Tetragonal Au8Pd4In3Bi from first principles

Au8Pd4In3Bi was modelled from Au2AgIn (Pmm2; itself made from Ag by substitution) by replacing Ag by Pd, then replacing 25% of the In by Bi in an ordered pattern.

The geometry is from PBEsol (VASP, 450 eV cutoff) under symmetry constraints. Values from the machine-learned potential PET-MAD-S 1.6 follow a separate relaxation.

Computing times, on virtual CPUs of a shared server
Method | k-points | One run
PBEsol (VASP) | 5×5×5 | 2.4 min on 4 CPUs
PET-MAD-S 1.6 | n/a | under 1 s on 1 CPU
One run is the wall time to compute the 16-atom cell from scratch, at fixed geometry with those k-points, plus any analysis of its bands, orbitals and charges, which differs between methods.

The density of states is a broadened average over interpolated bands, and can be 20% or more from the value at the Fermi level itself.

The crystal is tetragonal (I4/mmm). Its primitive cell in POSCAR format:
Au8Pd4In3Bi
1.0
4.0672 4.0672 -4.2358
-4.0672 4.0672 4.2358
4.0672 -4.0672 4.2358
Pd Bi In Au
4 1 3 8
Direct
0.375 0.9921 0.3829
0.375 0.5079 0.8671
0.8593 0.9921 0.8671
0.8907 0.5079 0.3829
0.375 0.25 0.125
0.375 0.75 0.625
0.875 0.25 0.625
0.875 0.75 0.125
0.6283 0.9969 0.1253
0.6283 0.5031 0.6314
0.1217 0.9969 0.6186
0.1217 0.5031 0.1247
0.1217 0.7436 0.8719
0.1217 0.2497 0.3781
0.6283 0.7564 0.3781
0.6283 0.2503 0.8719

At 0 K, PET-MAD-S 1.6 finds no imaginary vibration at the zone centre. Its PBEsol energy of mixing from Au2PdIn and Au2PdBi in the P4/mmm structure is +10 meV/atom.

Formation energy (eV/atom): PBEsol gives −0.224, PET-MAD-S 1.6 gives −0.227
Volume per atom (Å³): PBEsol gives 17.52, PET-MAD-S 1.6 gives 18.04
Bulk modulus (GPa): PET-MAD-S 1.6 gives 115
Density of states within 0.4 eV of E_F (states/eV per atom): PBEsol gives 0.39

It has no band gap in PBEsol, and the states at the Fermi level are mainly Pd d and Au d.